Relaxed structures: LaLuSi2O7

Shear strain was applied to LaLuSi2O7 between [100] and [010]. The strain is the decrease of the right angle between them, in hundredths of a radian. Indices refer to the conventional cell of the ordered crystal (C2). Only the atoms relaxed in the strained cells.

LaLuSi2O7 (C2), relaxed in r2SCAN (VASP):
{"group": "C2", "cell": {"a": 7.051, "b": 9.055, "c": 4.723, "beta": 100.76}, "sites": [["La", "2a", 0, 0.291, 0], ["Lu", "2a", 0, 0.6873, 0], ["O", "2b", 0, 0.0436, 0.5], ["O", "4c", 0.1301, 0.4975, 0.2818], ["O", "4c", 0.2071, 0.8485, 0.2385], ["O", "4c", 0.2412, 0.6409, 0.7776], ["Si", "4c", 0.2136, 0.0021, 0.4199]]}

LaLuSi2O7 (C2), relaxed in PBE (SIESTA):
{"group": "C2", "cell": {"a": 7.117, "b": 9.146, "c": 4.747, "beta": 100.79}, "sites": [["La", "2a", 0, 0.291, 0], ["Lu", "2a", 0, 0.6877, 0], ["O", "2b", 0, 0.0465, 0.5], ["O", "4c", 0.1276, 0.4973, 0.2807], ["O", "4c", 0.2073, 0.8469, 0.2371], ["O", "4c", 0.2406, 0.6417, 0.7796], ["Si", "4c", 0.2144, 0.0015, 0.4186]]}

LaLuSi2O7 (C2), +2.25% shear strain between [100] and [010], relaxed in r2SCAN (VASP):
11
Lattice="3.4745 -4.4871 0.0028 3.5765 4.5663 0.0029 -0.8852 -0.01 4.6389" pbc="T T T"
Lu 3.55 1.735 0.031
O 1.626 1.29 1.027
O 1.248 -1.36 1.117
O 4.2 0.003 1.309
Si 1.135 0.038 1.949
O 3.03 -4.098 2.333
Si 5.031 0.069 2.696
O 1.978 0.021 3.332
O 4.915 -1.314 3.546
O 4.536 1.332 3.605
La 2.611 -1.863 4.603

LaLuSi2O7 (C2), +2.25% shear strain between [100] and [010], relaxed in PBEsol (VASP):
11
Lattice="3.4614 -4.4756 0 3.563 4.5547 0 -0.8857 -0.01 4.6413" pbc="T T T"
Lu 3.536 1.734 0.027
O 1.622 1.299 1.02
O 1.258 -1.367 1.104
O 4.165 0.002 1.299
Si 1.14 0.035 1.946
O 3.018 -4.092 2.334
Si 4.998 0.067 2.696
O 1.989 0.02 3.336
O 4.875 -1.321 3.554
O 4.514 1.343 3.607
La 2.597 -1.855 4.603

LaLuSi2O7 (C2), +2.25% shear strain between [100] and [010], relaxed in PBE (SIESTA):
11
Lattice="3.507 -4.5328 0.0035 3.6099 4.6128 0.0036 -0.8926 -0.0101 4.662" pbc="T T T"
Lu 3.583 1.757 0.033
O 1.648 1.31 1.023
O 1.263 -1.388 1.116
O 4.224 0.001 1.31
Si 1.152 0.034 1.954
O 3.059 -4.114 2.348
Si 5.072 0.064 2.716
O 2.015 0.021 3.353
O 4.958 -1.342 3.571
O 4.573 1.352 3.633
La 2.636 -1.883 4.624

LaLuSi2O7 (C2), +4.5% shear strain between [100] and [010], relaxed in r2SCAN (VASP):
11
Lattice="3.4236 -4.4475 0.0028 3.6275 4.606 0.003 -0.8852 -0.02 4.6389" pbc="T T T"
Lu 3.572 1.774 0.056
O 1.625 1.302 1.021
O 1.247 -1.348 1.125
O 4.21 0.031 1.305
Si 1.135 0.056 1.95
O 2.979 -4.063 2.346
Si 5.031 0.121 2.696
O 1.985 0.063 3.33
O 4.913 -1.255 3.553
O 4.534 1.389 3.597
La 2.58 -1.835 4.567

LaLuSi2O7 (C2), +4.5% shear strain between [100] and [010], relaxed in PBEsol (VASP):
11
Lattice="3.4106 -4.4361 0 3.6138 4.5942 0 -0.8857 -0.0199 4.6413" pbc="T T T"
Lu 3.56 1.774 0.053
O 1.621 1.312 1.014
O 1.256 -1.355 1.112
O 4.174 0.028 1.295
Si 1.141 0.053 1.946
O 2.966 -4.059 2.348
Si 4.998 0.118 2.697
O 1.996 0.063 3.334
O 4.871 -1.263 3.562
O 4.512 1.4 3.599
La 2.567 -1.827 4.566

LaLuSi2O7 (C2), +4.5% shear strain between [100] and [010], relaxed in PBE (SIESTA):
11
Lattice="3.4555 -4.4928 0.0034 3.6614 4.6528 0.0036 -0.8926 -0.0202 4.662" pbc="T T T"
Lu 3.607 1.797 0.062
O 1.646 1.324 1.018
O 1.261 -1.375 1.125
O 4.234 0.027 1.305
Si 1.152 0.053 1.954
O 3.006 -4.079 2.362
Si 5.071 0.115 2.716
O 2.021 0.065 3.351
O 4.955 -1.284 3.579
O 4.57 1.409 3.625
La 2.606 -1.856 4.583

LaLuSi2O7 (C2), +6.75% shear strain between [100] and [010], relaxed in r2SCAN (VASP):
11
Lattice="3.3726 -4.4079 0.0028 3.6785 4.6456 0.003 -0.8852 -0.03 4.6389" pbc="T T T"
Lu 3.595 1.816 0.083
O 1.623 1.317 1.017
O 1.25 -1.337 1.134
O 4.219 0.059 1.302
Si 1.136 0.074 1.951
O 2.927 -4.032 2.357
Si 5.031 0.172 2.696
O 1.989 0.106 3.329
O 4.908 -1.197 3.56
O 4.531 1.446 3.589
La 2.55 -1.809 4.528

LaLuSi2O7 (C2), +6.75% shear strain between [100] and [010], relaxed in PBEsol (VASP):
11
Lattice="3.3598 -4.3966 0 3.6646 4.6337 0 -0.8857 -0.0299 4.6413" pbc="T T T"
Lu 3.583 1.814 0.079
O 1.62 1.325 1.009
O 1.256 -1.343 1.121
O 4.184 0.056 1.291
Si 1.141 0.072 1.947
O 2.915 -4.027 2.362
Si 4.998 0.169 2.697
O 2.001 0.106 3.332
O 4.865 -1.206 3.569
O 4.509 1.457 3.591
La 2.538 -1.8 4.529

LaLuSi2O7 (C2), +6.75% shear strain between [100] and [010], relaxed in PBE (SIESTA):
11
Lattice="3.404 -4.4527 0.0034 3.7128 4.6928 0.0037 -0.8926 -0.0303 4.662" pbc="T T T"
Lu 3.631 1.838 0.089
O 1.645 1.339 1.013
O 1.262 -1.363 1.134
O 4.245 0.055 1.301
Si 1.153 0.072 1.955
O 2.954 -4.047 2.376
Si 5.07 0.166 2.716
O 2.026 0.109 3.35
O 4.949 -1.226 3.586
O 4.567 1.467 3.616
La 2.576 -1.829 4.544
